Orthorhombic Y4AgAl3 from first principles

Y4AgAl3 was derived from Y4PtAl3 (Pmm2) by replacing Pt by Ag.

Structure relaxed by r2SCAN in the program VASP. Relaxed separately: PBEsol (VASP), the machine-learned potential PET-OMat-S and BEEF-vdW (VASP).

Computing times, on virtual CPUs of a shared Intel Xeon server
Method | k-points | One run
r2SCAN (VASP) | 9×8×3 | not given
r2SCAN (GPAW) | 9×8×3 | 4.9 min on 4 CPUs
PBEsol (VASP) | 9×8×3 | not given
BEEF-vdW (VASP) | 9×8×3 | not given
LAK (VASP) | 9×8×3 | not given
PET-OMat-S | n/a | under 1 s on 1 CPU
One run is the wall time to compute the 8-atom cell from scratch, at fixed geometry with those k-points, plus any analysis of its bands, orbitals and charges, which differs between methods.

BEEF-vdW is a GGA with nonlocal correlation for dispersion forces, fitted with surface chemistry in mind. The density of states is a broadened average over interpolated bands, and can be 20% or more from the value at the Fermi level itself.

The crystal is orthorhombic, Pmm2 (No. 25), with a = 3.824 Å, b = 4.488 Å, c = 11.536 Å. Its sites are Al 1b (0, 1/2, 0.5887), 1c (1/2, 0, 0.2291), 1d (1/2, 1/2, 0.0928); Y 1a (0, 0, 0.0094), 1b (0, 1/2, 0.3137), 1c (1/2, 0, 0.5141), 1d (1/2, 1/2, 0.8089); Ag 1a (0, 0, 0.7320).

Property | r2SCAN | PBEsol | PET-OMat-S | BEEF-vdW
Formation energy (eV/atom) | −0.427 | −0.382 | −0.384 | −0.368
Volume per atom (Å³) | 24.75 | 23.78 | 24.73 | 24.67
Bulk modulus (GPa) | n/a | n/a | 58 | n/a
Density of states at E_F (states/eV per atom) | 0.87 | 0.98 | n/a | 1.02

It has no band gap in r2SCAN, and the states at the Fermi level are mainly Y d.

At 0 K, PET-OMat-S finds it unstable, with imaginary vibration in a supercell of 32 atoms (down to 66i cm⁻¹).